Relaxed structures: SrAl2TiO6

In SrAl2TiO6, every Sr atom was replaced by Ca, Ba or Pb. Each began in the structure of SrAl2TiO6, and the atoms and the lattice relaxed within its symmetry.

BaAl2TiO6 (I-42m), unstable to distortion according to a learned potential, relaxed in PBE (ABINIT):
{"group": "I-42m", "cell": {"a": 5.438, "c": 7.355}, "sites": [["Al", "4d", 0, 0.5, 0.25], ["Ba", "2b", 0, 0, 0.5], ["O", "4c", 0, 0.5, 0], ["O", "8i", 0.173, 0.173, 0.8009], ["Ti", "2a", 0, 0, 0]]}

CaAl2TiO6 (I-42m), held on the lattice of SrAl2TiO6, relaxed in PBE (ABINIT):
{"group": "I-42m", "cell": {"a": 5.258, "c": 7.337}, "sites": [["Al", "4d", 0, 0.5, 0.25], ["Ca", "2b", 0, 0, 0.5], ["O", "4c", 0, 0.5, 0], ["O", "8i", 0.1707, 0.1707, 0.7873], ["Ti", "2a", 0, 0, 0]]}
